Relaxed structures: SnGe

In SnGe, one Sn atom in 14 was replaced by Ga or Sb. All runs used one cell of 28 atoms, in which the atoms and the lattice relaxed.

Ga substituting for Sn in SnGe (R-3m), 1 in 14, relaxed in PBE:
{"group": "R3", "cell": {"a": 11.506, "c": 21.808}, "sites": [["Ga", "3a", 0, 0, 0.803], ["Ge", "3a", 0, 0, 0.3172], ["Ge", "3a", 0, 0, 0.6887], ["Ge", "9b", 0.0469, 0.2371, 0.9821], ["Ge", "9b", 0.0482, 0.2391, 0.3498], ["Ge", "9b", 0.1428, 0.7139, 0.6839], ["Ge", "9b", 0.1442, 0.7132, 0.3171], ["Sn", "3a", 0, 0, 0.1943], ["Sn", "9b", 0.0429, 0.2206, 0.8589], ["Sn", "9b", 0.0489, 0.2419, 0.4729], ["Sn", "9b", 0.1431, 0.7154, 0.1939], ["Sn", "9b", 0.1448, 0.72, 0.807]]}

Sb substituting for Sn in SnGe (R-3m), 1 in 14, relaxed in PBE:
{"group": "R3", "cell": {"a": 11.684, "c": 21.693}, "sites": [["Ge", "3a", 0, 0, 0.3188], ["Ge", "3a", 0, 0, 0.6831], ["Ge", "9b", 0.0471, 0.8091, 0.984], ["Ge", "9b", 0.0485, 0.8085, 0.3487], ["Ge", "9b", 0.1426, 0.4294, 0.3181], ["Ge", "9b", 0.1438, 0.4301, 0.682], ["Sb", "3a", 0, 0, 0.1923], ["Sn", "3a", 0, 0, 0.807], ["Sn", "9b", 0.0454, 0.8078, 0.8601], ["Sn", "9b", 0.05, 0.8122, 0.4729], ["Sn", "9b", 0.1391, 0.4242, 0.8064], ["Sn", "9b", 0.1459, 0.4291, 0.1941]]}
